Relaxed structures: Y2ScGaN4

A uniaxial stress strained Y2ScGaN4 along [1-100]. Positive strain is tensile. The atoms and the rest of the lattice relaxed, so that the only stress is the imposed one.

Y2ScGaN4 (R-3m), -1.5% uniaxial strain along [1-100], relaxed in r2SCAN (VASP):
{"group": "C2/m", "cell": {"a": 5.647, "b": 3.339, "c": 10.769, "beta": 100.97}, "sites": [["Ga", "2a", 0, 0, 0], ["N", "4i", 0.1239, 0, 0.3782], ["N", "4i", 0.141, 0.5, 0.8902], ["Sc", "2d", 0, 0.5, 0.5], ["Y", "4i", 0.2401, 0.5, 0.2415]]}

Y2ScGaN4 (R-3m), -1.5% uniaxial strain along [1-100], relaxed in PBEsol (VASP):
{"group": "C2/m", "cell": {"a": 5.615, "b": 3.318, "c": 10.68, "beta": 100.91}, "sites": [["Ga", "2a", 0, 0, 0], ["N", "4i", 0.1241, 0, 0.3784], ["N", "4i", 0.1402, 0.5, 0.8897], ["Sc", "2d", 0, 0.5, 0.5], ["Y", "4i", 0.2404, 0.5, 0.2416]]}

Y2ScGaN4 (R-3m), -3% uniaxial strain along [1-100], relaxed in r2SCAN (VASP):
{"group": "C2/m", "cell": {"a": 5.561, "b": 3.372, "c": 10.835, "beta": 101.65}, "sites": [["Ga", "2a", 0, 0, 0], ["N", "4i", 0.1214, 0, 0.3784], ["N", "4i", 0.1524, 0.5, 0.8893], ["Sc", "2d", 0, 0.5, 0.5], ["Y", "4i", 0.2323, 0.5, 0.242]]}

Y2ScGaN4 (R-3m), -3% uniaxial strain along [1-100], relaxed in PBEsol (VASP):
{"group": "C2/m", "cell": {"a": 5.528, "b": 3.347, "c": 10.744, "beta": 101.52}, "sites": [["Ga", "2a", 0, 0, 0], ["N", "4i", 0.1218, 0, 0.3787], ["N", "4i", 0.1508, 0.5, 0.889], ["Sc", "2d", 0, 0.5, 0.5], ["Y", "4i", 0.2328, 0.5, 0.2421]]}

Y2ScGaN4 (R-3m), -4.5% uniaxial strain along [1-100], relaxed in r2SCAN (VASP):
{"group": "C2/m", "cell": {"a": 5.476, "b": 3.397, "c": 10.886, "beta": 101.81}, "sites": [["Ga", "2a", 0, 0, 0], ["N", "4i", 0.1204, 0, 0.3786], ["N", "4i", 0.1587, 0.5, 0.8887], ["Sc", "2d", 0, 0.5, 0.5], ["Y", "4i", 0.2281, 0.5, 0.2425]]}

Y2ScGaN4 (R-3m), -4.5% uniaxial strain along [1-100], relaxed in PBEsol (VASP):
{"group": "C2/m", "cell": {"a": 5.444, "b": 3.371, "c": 10.796, "beta": 101.66}, "sites": [["Ga", "2a", 0, 0, 0], ["N", "4i", 0.1207, 0, 0.3789], ["N", "4i", 0.1572, 0.5, 0.8884], ["Sc", "2d", 0, 0.5, 0.5], ["Y", "4i", 0.2284, 0.5, 0.2426]]}

Y2ScGaN4 (R-3m), -4.5% uniaxial strain along [1-100], other dimensions held, relaxed in r2SCAN (VASP):
{"group": "C2/m", "cell": {"a": 5.475, "b": 3.31, "c": 10.705, "beta": 99.82}, "sites": [["Ga", "2a", 0, 0, 0], ["N", "4i", 0.1249, 0, 0.3785], ["N", "4i", 0.1411, 0.5, 0.891], ["Sc", "2d", 0, 0.5, 0.5], ["Y", "4i", 0.241, 0.5, 0.2414]]}

Y2ScGaN4 (R-3m), -4.5% uniaxial strain along [1-100], other dimensions held, relaxed in PBEsol (VASP):
{"group": "C2/m", "cell": {"a": 5.443, "b": 3.291, "c": 10.616, "beta": 99.84}, "sites": [["Ga", "2a", 0, 0, 0], ["N", "4i", 0.125, 0, 0.3788], ["N", "4i", 0.1407, 0.5, 0.8906], ["Sc", "2d", 0, 0.5, 0.5], ["Y", "4i", 0.2411, 0.5, 0.2416]]}
